Relaxed structures: HfZr3O8

In HfZr3O8, one Zr atom in 6 (site 2 of 2) was replaced by Nb or Bi. All runs used one cell of 24 atoms, in which the atoms and the lattice relaxed.

Bi substituting for Zr (site 2 of 2) in HfZr3O8 (Pmm2), 1 in 6, spin-polarized, relaxed in PBEsol (VASP):
{"group": "Amm2", "cell": {"a": 7.213, "b": 7.228, "c": 10.457}, "sites": [["Bi", "2b", 0.5, 0, 0.9991], ["Hf", "2a", 0, 0, 0.0066], ["Hf", "2a", 0, 0, 0.4994], ["O", "4c", 0.236, 0, 0.8942], ["O", "4c", 0.2367, 0, 0.1521], ["O", "4c", 0.2399, 0, 0.6503], ["O", "4c", 0.2495, 0, 0.4024], ["O", "4d", 0, 0.2409, 0.3504], ["O", "4d", 0, 0.2492, 0.5974], ["O", "4e", 0.5, 0.2391, 0.6062], ["O", "4e", 0.5, 0.2429, 0.3471], ["Zr", "2b", 0.5, 0, 0.4954], ["Zr", "8f", 0.2461, 0.2488, 0.7498]]}
